Relaxed structures: Mg5ZnO6

In Mg5ZnO6, one O atom in 12 (site 1 of 4) was replaced by N, F or P. All runs used one cell of 24 atoms, in which the atoms and the lattice relaxed.

N substituting for O (site 1 of 4) in Mg5ZnO6 (P2/m), 1 in 12, spin-polarized, relaxed in PBE (VASP):
{"group": "C2/m", "cell": {"a": 10.407, "b": 6.087, "c": 9.058, "beta": 124.97}, "sites": [["Mg", "4i", 0.2478, 0.5, 0.3289], ["Mg", "4i", 0.248, 0, 0.3331], ["Mg", "4i", 0.2492, 0, 0.9988], ["Mg", "8j", 0.0008, 0.2541, 0.6656], ["N", "2c", 0, 0, 0.5], ["O", "2d", 0, 0.5, 0.5], ["O", "4f", 0.25, 0.25, 0.5], ["O", "4i", 0.0001, 0, 0.8259], ["O", "4i", 0.0004, 0.5, 0.8283], ["O", "8j", 0.2488, 0.2473, 0.1647], ["Zn", "4g", 0, 0.249, 0]]}

F substituting for O (site 1 of 4) in Mg5ZnO6 (P2/m), 1 in 12, relaxed in PBE (VASP):
{"group": "C2/m", "cell": {"a": 10.596, "b": 6.113, "c": 9.157, "beta": 125.29}, "sites": [["F", "2d", 0, 0.5, 0.5], ["Mg", "4i", 0.0841, 0, 0.3318], ["Mg", "4i", 0.0845, 0.5, 0.32], ["Mg", "4i", 0.2487, 0.5, 0.9962], ["Mg", "8j", 0.1723, 0.2393, 0.6718], ["O", "2c", 0, 0, 0.5], ["O", "4f", 0.25, 0.25, 0.5], ["O", "4i", 0.1725, 0.5, 0.1698], ["O", "4i", 0.1837, 0, 0.1846], ["O", "8j", 0.083, 0.252, 0.825], ["Zn", "4g", 0, 0.2412, 0]]}

P substituting for O (site 1 of 4) in Mg5ZnO6 (P2/m), 1 in 12, spin-polarized, relaxed in PBE (VASP):
{"group": "C2/m", "cell": {"a": 10.615, "b": 6.246, "c": 9.256, "beta": 124.17}, "sites": [["Mg", "4i", 0.0779, 0.5, 0.3053], ["Mg", "4i", 0.0902, 0, 0.3412], ["Mg", "4i", 0.2496, 0, 0.0047], ["Mg", "8j", 0.1776, 0.2333, 0.6812], ["O", "2c", 0, 0, 0.5], ["O", "4f", 0.25, 0.25, 0.5], ["O", "4i", 0.168, 0, 0.1697], ["O", "4i", 0.1726, 0.5, 0.1672], ["O", "8j", 0.0863, 0.2453, 0.8438], ["P", "2d", 0, 0.5, 0.5], ["Zn", "4g", 0, 0.2328, 0]]}
